Orthorhombic NbWCO from first principles

This crystal was built from NbWCN (Pmc21; itself made from WN by substitution) by replacing N by O.

Method
We optimised the atoms and lattice with plane-wave r2SCAN in VASP, keeping the symmetry. For comparison we relaxed it with the machine-learned potential PET-MAD-S 1.6.

Computing times, on virtual CPUs of a shared server
Method | k-points | One run
r2SCAN (VASP) | 12×7×7 | 4.1 min on 2 CPUs
SCAN (VASP) | 12×7×7 | 5.7 min on 2 CPUs
PET-MAD-S 1.6 | n/a | under 1 s on 1 CPU
One run is the wall time to compute the 8-atom cell from scratch, at fixed geometry with those k-points, plus any analysis of its bands, orbitals and charges, which differs between methods.

A machine-learned potential finds that this structure, once disturbed, distorts and gains at least 127 meV per atom. The density of states is a broadened average over interpolated bands, and can be 20% or more from the value at the Fermi level itself. The formation energy's elemental references include diamond-cubic C.

Properties
Property | Method and value
Formation energy (eV/atom) | r2SCAN gives −0.704
Volume per atom (Å³) | r2SCAN gives 11.09, PET-MAD-S 1.6 gives 11.15
Bulk modulus (GPa) | PET-MAD-S 1.6 gives 241
Density of states at E_F (states/eV per atom) | r2SCAN gives 0.48

It has no band gap in r2SCAN, and the states at the Fermi level are mainly W d and Nb d.

Stability
At 0 K, PET-MAD-S 1.6 finds it unstable, with imaginary vibration at the zone centre (down to 216i cm⁻¹).

Structure
data_NbWCO
_symmetry_space_group_name_H-M 'Pmma'
_symmetry_Int_Tables_number 51
_cell_length_a 5.636
_cell_length_b 3.024
_cell_length_c 5.207
_cell_angle_alpha 90
_cell_angle_beta 90
_cell_angle_gamma 90
loop_
_atom_site_label
_atom_site_fract_x
_atom_site_fract_y
_atom_site_fract_z
C1 0 0 0.5
O1 0 0.5 0
Nb1 0.25 0.5 0.6743
W1 0.25 0 0.221